Ca2Pb2Te3S (I4/mmm)

This crystal was modelled from CaAgSe2 (P4/mmm) by replacing Se by Te, then replacing Ag by Pb, then replacing 25% of the Te by S in an ordered pattern.

How was it computed?
r2SCAN: meta-GGA DFT (VASP), gave the structure
PBEsol: plane-wave DFT (VASP), relaxed for itself
RPA@r2SCAN: random-phase approximation (VASP), at the r2SCAN geometry

Computing times, on virtual CPUs of a shared Intel Xeon server
Method | k-points | One run
r2SCAN (VASP) | 4×4×4 | 2.9 min on 1 CPU
PBEsol (VASP) | 4×4×4 | 84 s on 1 CPU
MS0 (VASP) | 4×4×4 | 4.8 min on 1 CPU
HSE06 (VASP) | 3×3×3 | 3.2 min on 16 CPUs
RPA@r2SCAN (VASP) | n/a | 2.8 h on 16 CPUs
One run is the wall time to compute the 8-atom cell from scratch, at fixed geometry with those k-points, plus any analysis of its bands, orbitals and charges, which differs between methods. Semilocal runs correct the energies, forces and stresses of HSE06 (VASP) for a coarse k-mesh, and a single run's time leaves them out. The RPA's time for a cell covers about twenty starts of its program, on the primitive cell and several k-meshes, which count as one run.

Spin-orbit coupling is left out of the properties listed below, though the crystal holds Pb and Te. The formation energy's elemental references include the S8 molecule. The RPA's numerical error is about 5 meV per atom in a crystal with a clear gap and 15 in one without, or at times three times that, so it doesn't resolve smaller differences.

Where are the atoms?
Tetragonal, I4/mmm (No. 139), with a = 6.360 Å, c = 12.615 Å
Ca 4c (0, 1/2, 0)
S 2a (0, 0, 0)
Te 2b (0, 0, 1/2), 4d (0, 1/2, 1/4)
Pb 4e (0, 0, 0.2319)

What does the calculation predict?
Property | Method and value
Band gap (eV) | r2SCAN gives 1.33, PBEsol gives 0.94
Formation energy (eV/atom) | r2SCAN gives −1.245, PBEsol gives −1.047, RPA@r2SCAN gives −1.208
Volume per atom (Å³) | r2SCAN gives 31.90, PBEsol gives 30.66
Bulk modulus (GPa) | r2SCAN gives 44, PBEsol gives 46
Harmonic-mean electron mass (m_e) | r2SCAN gives 0.151, PBEsol gives 0.126
Harmonic-mean hole mass (m_e) | r2SCAN gives 0.15, PBEsol gives 0.13

In r2SCAN the gap is direct in this ordered cell; the valence edge is mainly Te p and Pb s; the conduction edge is mainly Pb p and Te s.

What is known of its stability?
At 0 K, PBEsol finds it unstable, with imaginary vibration at the zone centre (down to 42i cm⁻¹).